Relaxed structures: Cd2Zn2S3Se

In Cd2Zn2S3Se, one Se atom in 4 was replaced by P, Sb or I. All runs used one cell of 32 atoms, in which the atoms and the lattice relaxed.

Cd2Zn2S3Se (P2), relaxed in HSE06:
{"group": "P2", "cell": {"a": 8.081, "b": 5.714, "c": 9.044, "beta": 116.48}, "sites": [["Cd", "2e", 0.1366, 0.9925, 0.2608], ["Cd", "2e", 0.2647, 0.5045, 0.0083], ["S", "1a", 0, 0.7487, 0], ["S", "1c", 0.5, 0.7927, 0], ["S", "2e", 0.2627, 0.7311, 0.5156], ["S", "2e", 0.3949, 0.2488, 0.2654], ["Se", "2e", 0.1303, 0.2515, 0.7378], ["Zn", "1b", 0, 0.519, 0.5], ["Zn", "1d", 0.5, 0.4924, 0.5], ["Zn", "2e", 0.3785, 0.9952, 0.7435]]}

P substituting for Se in Cd2Zn2S3Se (P2), 1 in 4, relaxed in r2SCAN:
32
Lattice="-4.0154 -0.008 -8.063 7.9884 5.687 0.0269 7.9936 -5.6942 0.013" pbc="T T T"
Cd 6.067 -2.833 -7.967
S -0.036 -1.161 -8.043
S 7.981 -1.173 -8.033
S 3.991 4.243 -8.022
Zn -0.077 -0.035 -5.975
Zn 7.922 -0.033 -5.968
S 6.079 -4.275 -5.883
Cd 4.04 -0.064 -5.943
Cd 12.014 -0.066 -5.902
Se 1.888 1.423 -5.928
S 6.082 1.419 -5.897
Se 9.88 1.442 -5.911
S 7.941 -1.537 -4.139
S 7.936 4.145 -4.133
Zn 5.978 -2.885 -4
Zn 9.979 -2.742 -4.008
Zn 5.98 2.795 -4.012
S 4.018 -1.546 -3.876
Zn 9.95 2.877 -3.901
S 4.022 4.145 -3.859
S 5.868 -4.285 -2.134
Cd -0.069 -0.065 -2.094
Zn 4.056 -0.047 -2.056
Cd 8.059 0.016 -2.111
Se 2.088 1.427 -2.108
S 5.907 1.396 -2.135
P 10.105 1.44 -2.104
Zn 11.923 0.009 -2.035
Cd 5.89 -2.812 -0.075
Cd 5.909 2.859 -0.066
S 7.991 -1.416 -0.005
Cd 10.093 2.782 -0.02

P substituting for Se in Cd2Zn2S3Se (P2), 1 in 4, relaxed in PBEsol:
32
Lattice="-3.9823 -0.0085 -7.9978 7.9262 5.6454 0.0252 7.9311 -5.6522 0.0108" pbc="T T T"
S -0.035 -1.162 -7.978
S 3.963 4.211 -7.958
Cd 6.02 -2.811 -7.906
Cd 4.013 -0.063 -5.901
Cd 11.921 -0.063 -5.862
Zn -0.078 -0.039 -5.927
Zn 7.858 -0.037 -5.922
Se 1.875 1.412 -5.881
S 6.034 1.41 -5.856
Se 9.803 1.432 -5.865
S 6.03 -4.243 -5.844
S 7.877 -1.522 -4.101
S 7.875 4.116 -4.096
Zn 5.933 -2.863 -3.971
Zn 9.901 -2.713 -3.979
Zn 5.934 2.774 -3.98
S 3.988 -1.532 -3.852
Zn 9.877 2.861 -3.872
S 3.995 4.118 -3.834
S 5.825 -4.254 -2.116
Cd -0.068 -0.064 -2.074
Cd 7.995 0.018 -2.088
Se 2.072 1.416 -2.091
S 5.862 1.386 -2.113
P 10.024 1.427 -2.087
Zn 4.027 -0.05 -2.041
Zn 11.835 0.008 -2.024
Cd 5.845 -2.794 -0.076
Cd 5.865 2.839 -0.066
S 7.927 -1.408 -0.006
S 11.904 -1.162 0.026
Cd 10.012 2.76 -0.023

P substituting for Se in Cd2Zn2S3Se (P2), 1 in 4, relaxed in r2SCAN+D3(BJ)-ATM:
32
Lattice="-3.9985 -0.0082 -8.0321 7.9541 5.6645 0.0273 7.96 -5.6727 0.0128" pbc="T T T"
S -0.037 -1.153 -8.011
S 7.949 -1.166 -8.002
S 3.974 4.223 -7.989
Cd 6.044 -2.824 -7.936
S 6.053 -4.258 -5.86
Cd 4.023 -0.066 -5.922
Cd 11.962 -0.068 -5.879
Zn -0.077 -0.035 -5.95
Zn 7.889 -0.034 -5.944
Se 1.88 1.418 -5.904
S 6.056 1.413 -5.874
Se 9.838 1.437 -5.888
S 7.906 -1.532 -4.123
S 7.902 4.128 -4.117
Zn 5.952 -2.872 -3.985
Zn 9.936 -2.729 -3.992
Zn 5.954 2.785 -3.996
S 4 -1.541 -3.861
Zn 9.908 2.868 -3.887
S 4.006 4.128 -3.842
S 5.843 -4.27 -2.127
Cd -0.069 -0.067 -2.084
Cd 8.025 0.015 -2.103
Se 2.078 1.422 -2.1
S 5.882 1.388 -2.128
P 10.063 1.435 -2.096
Zn 4.037 -0.047 -2.05
Zn 11.873 0.007 -2.028
Cd 5.862 -2.803 -0.076
Cd 5.882 2.844 -0.067
S 7.957 -1.413 -0.007
Cd 10.052 2.768 -0.018

P substituting for Se in Cd2Zn2S3Se (P2), 1 in 4, relaxed in HSE06 (doubtful: a missing or small moment may come from starting with too little spin, or none):
32
Lattice="-4.0648 -0.0028 -8.089 8.0435 5.7021 0.0448 8.0601 -5.7253 0.0326" pbc="T T T"
S -0.037 -1.189 -8.061
Cd 6.091 -2.845 -7.975
S 8.034 -1.218 -8.027
S 4.005 4.254 -8.037
Zn -0.093 -0.025 -5.996
Zn 7.969 -0.045 -5.97
S 6.108 -4.299 -5.894
Cd 4.054 -0.062 -5.94
Cd 12.097 -0.078 -5.895
Se 1.896 1.422 -5.943
S 6.109 1.411 -5.915
Se 9.951 1.428 -5.892
S 7.992 -1.553 -4.123
S 7.969 4.17 -4.117
Zn 6.01 -2.91 -3.991
Zn 10.048 -2.767 -3.991
Zn 6.002 2.803 -4.013
S 4.03 -1.561 -3.877
Zn 9.979 2.903 -3.891
S 4.036 4.164 -3.872
S 5.92 -4.305 -2.102
Cd -0.078 -0.05 -2.092
Cd 8.091 0.007 -2.108
Se 2.093 1.426 -2.1
S 5.951 1.398 -2.122
P 10.173 1.426 -2.082
Zn 4.078 -0.045 -2.048
Zn 12.015 -0.008 -1.993
Cd 5.966 -2.818 -0.045
S 8.07 -1.417 0.015
Cd 10.169 2.805 0.005
Cd 5.969 2.866 -0.049

Sb substituting for Se in Cd2Zn2S3Se (P2), 1 in 4, spin-polarized, relaxed in r2SCAN:
32
Lattice="-4.1073 -0.0061 -8.1165 8.0557 5.7229 0.0837 8.0856 -5.7649 0.06" pbc="T T T"
S 0.013 -1.105 -8.059
Cd 6.084 -2.857 -7.977
S 8.084 -1.294 -7.96
S 3.966 4.291 -7.994
Cd 6.151 2.98 -7.892
Cd 4.065 -0.079 -5.95
Zn -0.123 0.049 -6.011
S 6.078 -4.329 -5.9
Zn 7.974 -0.074 -5.939
Se 1.906 1.411 -5.901
S 6.13 1.39 -5.866
Se 9.924 1.434 -5.852
Cd 12.073 -0.082 -5.823
S 7.972 -1.659 -4.168
Zn 1.853 -2.645 -4.091
S 7.898 4.246 -4.124
Zn 5.982 -2.976 -3.999
Zn 5.996 2.787 -3.996
Zn 10.069 -2.807 -3.948
S 4.017 -1.578 -3.871
S 4.044 4.141 -3.858
Cd 7.916 -0.151 -2.156
S 5.95 -4.353 -2.102
Cd -0.068 -0.054 -2.082
Zn 4.053 -0.036 -2.053
Se 2.087 1.433 -2.092
S 5.909 1.404 -2.111
Sb 10.167 1.415 -2.008
Zn 12.188 -0.172 -1.903
Cd 5.968 -2.862 -0.041
S 8.083 -1.455 0.042
Cd 6.029 2.813 0.003

Sb substituting for Se in Cd2Zn2S3Se (P2), 1 in 4, spin-polarized, relaxed in PBEsol:
32
Lattice="-4.0515 -0.0031 -8.0357 7.9858 5.6962 0.0607 8.0045 -5.7226 0.047" pbc="T T T"
S 0.012 -1.11 -7.992
Cd 6.04 -2.827 -7.913
S 8.014 -1.265 -7.913
Cd 6.089 2.957 -7.855
S 3.94 4.282 -7.945
Zn -0.111 0.042 -5.959
S 6.029 -4.292 -5.861
Cd 4.041 -0.058 -5.917
Zn 7.911 -0.064 -5.894
Se 1.897 1.415 -5.862
Cd 11.978 -0.064 -5.802
S 6.085 1.396 -5.839
Se 9.847 1.436 -5.808
S 7.901 -1.626 -4.127
S 7.851 4.229 -4.104
Zn 5.934 -2.941 -3.975
Zn 1.883 -2.613 -4.037
Zn 5.969 2.776 -3.974
Zn 9.977 -2.764 -3.935
S 4.006 -1.538 -3.858
S 4.027 4.12 -3.849
S 5.888 -4.317 -2.093
Cd 7.861 -0.146 -2.104
Cd -0.062 -0.044 -2.067
Se 2.076 1.434 -2.082
S 5.869 1.401 -2.099
Zn 4.028 -0.032 -2.044
Sb 10.07 1.411 -2.034
Zn 12.08 -0.16 -1.934
Cd 5.889 -2.857 -0.041
S 7.985 -1.467 0.048
Cd 5.966 2.811 -0.016

Sb substituting for Se in Cd2Zn2S3Se (P2), 1 in 4, spin-polarized, relaxed in r2SCAN+D3(BJ)-ATM:
32
Lattice="-4.0917 -0.0068 -8.0896 8.0178 5.6947 0.0877 8.0526 -5.7435 0.0605" pbc="T T T"
S 0.011 -1.098 -8.03
S 3.945 4.267 -7.959
Cd 6.059 -2.85 -7.95
S 8.051 -1.292 -7.931
Cd 6.121 2.956 -7.859
Zn -0.126 0.049 -5.988
S 6.05 -4.312 -5.88
Cd 4.045 -0.087 -5.928
Zn 7.939 -0.078 -5.917
Se 1.897 1.402 -5.875
Cd 12.015 -0.087 -5.798
S 6.101 1.377 -5.84
Se 9.878 1.426 -5.832
S 7.938 -1.656 -4.153
Zn 1.842 -2.637 -4.08
S 7.857 4.224 -4.105
Zn 5.955 -2.965 -3.985
Zn 5.968 2.772 -3.979
Zn 10.024 -2.796 -3.931
S 3.997 -1.577 -3.854
S 4.025 4.119 -3.843
S 5.926 -4.337 -2.097
Cd 7.878 -0.154 -2.148
Cd -0.069 -0.059 -2.072
Se 2.076 1.426 -2.084
S 5.881 1.395 -2.101
Zn 4.032 -0.04 -2.046
Sb 10.125 1.407 -1.996
Zn 12.135 -0.18 -1.896
Cd 5.939 -2.851 -0.045
S 8.05 -1.45 0.041
Cd 6.001 2.793 0.007

Sb substituting for Se in Cd2Zn2S3Se (P2), 1 in 4, spin-polarized, relaxed in HSE06:
32
Lattice="-4.1298 -0.0085 -8.1448 8.0964 5.7378 0.0874 8.1353 -5.7922 0.0558" pbc="T T T"
S 0.014 -1.144 -8.083
Cd 6.106 -2.876 -8.012
S 8.126 -1.337 -7.991
S 3.983 4.307 -8.017
Cd 6.164 2.989 -7.925
Cd 4.084 -0.083 -5.972
Zn 8.015 -0.085 -5.971
Zn -0.124 0.041 -6.035
S 6.111 -4.354 -5.932
Se 1.92 1.408 -5.928
S 6.155 1.385 -5.899
Se 9.983 1.423 -5.877
Cd 12.141 -0.09 -5.849
S 8.02 -1.666 -4.176
Zn 1.856 -2.656 -4.126
S 7.937 4.26 -4.117
Zn 6.019 -2.998 -4.014
Zn 10.129 -2.831 -3.966
Zn 6.024 2.783 -4.01
S 4.032 -1.59 -3.89
S 4.066 4.154 -3.883
Cd 7.951 -0.151 -2.171
S 6.001 -4.37 -2.096
Cd -0.066 -0.044 -2.082
Se 2.097 1.435 -2.09
S 5.946 1.402 -2.104
Zn 4.074 -0.043 -2.05
Sb 10.237 1.4 -2.005
Zn 12.272 -0.191 -1.909
Cd 6.023 -2.869 -0.036
S 8.137 -1.452 0.037
Cd 6.069 2.827 0.01

I substituting for Se in Cd2Zn2S3Se (P2), 1 in 4, relaxed in r2SCAN:
32
Lattice="-4.0752 0.0179 -8.1481 8.1138 5.7414 0.0056 8.1361 -5.7729 0.0197" pbc="T T T"
Cd 6.189 -2.864 -8.066
S 4.057 -1.482 -8.107
S 8.139 -1.203 -8.106
Cd 6.164 3.116 -7.778
Zn -0.061 0.024 -6.069
S 6.198 -4.331 -5.975
Cd 4.104 -0.04 -6.016
Zn 8.067 -0.041 -6.031
Cd 12.232 -0.049 -5.989
Se 10.046 1.433 -5.99
Se 1.938 1.451 -5.984
S 6.202 1.401 -5.93
Zn 2.017 -2.567 -4.302
S 8.086 -1.598 -4.23
S 8.047 4.234 -4.233
Zn 6.082 -2.946 -4.098
Zn 6.095 2.819 -4.062
Zn 10.163 -2.794 -4.045
S 4.107 4.179 -3.952
S 4.101 -1.551 -3.934
S 6.006 -4.326 -2.178
S 5.95 1.443 -2.165
Cd 7.783 -0.271 -2.111
Cd -0.039 -0.03 -2.138
Zn 4.085 -0.017 -2.102
I 10.205 1.426 -2.083
Se 2.122 1.455 -2.144
Zn 12.496 -0.243 -2.049
Cd 5.999 -2.887 -0.061
S 4.113 -1.147 -0.004
Cd 6.012 2.864 -0.036
S 8.09 4.323 0.002

I substituting for Se in Cd2Zn2S3Se (P2), 1 in 4, relaxed in PBEsol:
32
Lattice="-4.0522 0.017 -8.0656 8.0674 5.6933 0.0064 8.0862 -5.7198 0.0211" pbc="T T T"
Cd 6.148 -2.835 -7.985
S 4.033 -1.467 -8.023
S 8.085 -1.198 -8.02
Cd 6.128 3.077 -7.726
Zn -0.068 0.016 -6.002
Cd 4.075 -0.029 -5.955
Zn 8.013 -0.036 -5.965
S 6.157 -4.294 -5.918
Cd 12.163 -0.042 -5.93
Se 1.919 1.435 -5.921
S 6.158 1.391 -5.877
Se 9.987 1.416 -5.926
Zn 2.003 -2.54 -4.246
S 8.033 -1.58 -4.179
S 7.994 4.2 -4.175
Zn 6.042 -2.912 -4.054
Zn 10.102 -2.752 -4.002
Zn 6.061 2.8 -4.02
S 4.081 -1.534 -3.902
S 4.088 4.144 -3.92
S 5.976 -4.285 -2.148
Cd 7.746 -0.251 -2.084
Cd -0.038 -0.021 -2.108
Zn 4.064 -0.021 -2.08
Se 2.112 1.439 -2.123
S 5.913 1.43 -2.136
I 10.155 1.402 -2.074
Zn 12.419 -0.229 -2.029
Cd 5.968 -2.856 -0.053
S 4.088 -1.148 -0.002
Cd 5.974 2.844 -0.031
S 8.042 4.28 0.002

I substituting for Se in Cd2Zn2S3Se (P2), 1 in 4, relaxed in r2SCAN+D3(BJ)-ATM:
32
Lattice="-4.0594 0.0178 -8.115 8.0803 5.7177 0.0067 8.1018 -5.7481 0.0211" pbc="T T T"
S 4.042 -1.48 -8.069
S 8.101 -1.192 -8.071
Cd 6.166 -2.855 -8.03
Cd 6.142 3.1 -7.747
Zn -0.062 0.023 -6.042
Cd 4.086 -0.041 -5.989
Zn 8.032 -0.041 -6.003
Cd 12.181 -0.049 -5.966
Se 1.929 1.445 -5.957
Se 10.003 1.426 -5.962
S 6.172 -4.313 -5.948
S 6.175 1.394 -5.903
Zn 2.009 -2.556 -4.279
S 8.053 -1.592 -4.213
S 8.012 4.215 -4.215
Zn 6.056 -2.927 -4.08
Zn 10.121 -2.777 -4.027
Zn 6.07 2.813 -4.045
S 4.086 -1.545 -3.914
S 4.089 4.162 -3.938
S 5.979 -4.305 -2.169
S 5.925 1.442 -2.155
Cd 7.745 -0.273 -2.098
Cd -0.042 -0.029 -2.13
Zn 4.069 -0.015 -2.094
Se 2.113 1.449 -2.137
I 10.159 1.417 -2.073
Zn 12.441 -0.238 -2.042
Cd 5.973 -2.876 -0.06
S 4.098 -1.138 -0.004
Cd 5.982 2.852 -0.034
S 8.056 4.302 -0.001

I substituting for Se in Cd2Zn2S3Se (P2), 1 in 4, relaxed in HSE06:
32
Lattice="-4.0916 0.0153 -8.1799 8.1485 5.7639 0.0065 8.1729 -5.7983 0.0159" pbc="T T T"
Cd 6.204 -2.876 -8.107
S 4.073 -1.484 -8.143
S 8.174 -1.238 -8.138
Cd 6.18 3.12 -7.824
Zn -0.063 0.022 -6.098
Zn 8.101 -0.046 -6.06
S 6.22 -4.348 -6.013
Cd 12.288 -0.052 -6.018
Cd 4.122 -0.033 -6.048
S 6.223 1.407 -5.969
Se 10.097 1.431 -6.021
Se 1.951 1.454 -6.017
Zn 2.026 -2.58 -4.323
S 8.121 -1.597 -4.228
S 8.084 4.254 -4.237
Zn 6.108 -2.961 -4.116
Zn 10.21 -2.811 -4.064
Zn 6.121 2.824 -4.078
S 4.118 -1.549 -3.967
S 4.128 4.201 -3.975
S 6.041 -4.345 -2.175
S 5.986 1.439 -2.162
Cd 7.832 -0.26 -2.114
Zn 12.556 -0.251 -2.054
Cd -0.04 -0.031 -2.14
Zn 4.101 -0.021 -2.103
I 10.255 1.428 -2.094
Se 2.126 1.457 -2.144
Cd 6.036 -2.901 -0.057
S 4.129 -1.183 -0.003
Cd 6.048 2.88 -0.036
S 8.125 4.344 0.005
